Magnetic moments of Ru4Fe2AlB2 (P4/mmm)

The starting structure is that of Ru4Al3B2 (P4/mmm), with the Al on one of its sites replaced by Fe.

Method
VASP relaxed the atoms and the lattice in PBE, with PBE PAW potentials (B, Al, Fe_pv, Ru_pv), a 520 eV cutoff, Gaussian smearing of 0.1 eV and 3×3×9 k-points along the computed cell's own vectors. The spins are collinear and spin–orbit coupling is left out, so no moment has an orbital part. An atom's moment is the part within a sphere round it, so the atoms' moments needn't add up to the cell's. In a test, such moments on V to Ni lay typically 0.2 to 0.4 μB from measured ordered moments. In a test, a search of spin orders like the one below ended with antiparallel spins for three in four known antiferromagnets, and with parallel ones for seven in eight ferromagnets.

Computing times, on virtual CPUs of a shared server
Method | k-points | Work | Runs | Total CPU time
PBE (VASP) | 3×3×9 | 1 cell of 18 atoms, relaxed | 7 | 91 min
A total includes any relaxation, mostly from another method's geometry, and further runs for band edges, spin states, other properties or references, whose cells and meshes can differ.

The PBE formation energy is against the pure elements, each relaxed by the same method, and has no fitted corrections. In a test on known compounds, such values lay typically 0.05 eV per atom from measured enthalpies, and over 0.18 in one case of ten. It doesn't show whether the crystal is stable against other compounds.

Structure
The crystal is tetragonal (P4/mmm). Its 18-atom cell in fractional coordinates:
a, b, c = 8.447, 8.447, 2.937 Å; α, β, γ = 90°, 90°, 90°
B 0.3038 0.3038 0.5
B 0.6962 0.3038 0.5
B 0.3038 0.6962 0.5
B 0.6962 0.6962 0.5
Al 0 0 0.5
Al 0.5 0.5 0.5
Fe 0.36 0 0.5
Fe 0 0.36 0.5
Fe 0 0.64 0.5
Fe 0.64 0 0.5
Ru 0.8254 0.8254 0
Ru 0.1746 0.8254 0
Ru 0.8254 0.1746 0
Ru 0.1746 0.1746 0
Ru 0.7532 0.5 0
Ru 0.5 0.7532 0
Ru 0.5 0.2468 0
Ru 0.2468 0.5 0

Spin moments in μB, in the same order of atoms:
PBE: 0.00 0.00 0.00 0.00 0.00 0.00 2.84 −2.84 −2.84 2.84 0.00 0.00 0.00 0.00 −0.14 0.14 0.14 −0.14

Results
Net spin moment of the 18-atom cell: PBE gives 0.00 μB
Formation energy: PBE gives −0.278 eV/atom
Volume: PBE gives 11.64 Å³ per atom

In PBE the state given has antiparallel spins that cancel, and no gap or one of under 0.1 eV. Its spins started with sizes of 3 μB on Fe. The crystal was first relaxed from a start with parallel spins, and two other patterns of signs were then tried at that geometry. The lower lay 70 meV per atom of Fe below the first state, so it was relaxed in its turn and is the one given. The first had parallel spins, with a net moment of 13.35 μB for this cell. An order that wasn't tried may lie lower. The relaxation kept the symmetry of the atoms and their starting spins. Any distortions of under 0.02 Å were then averaged out.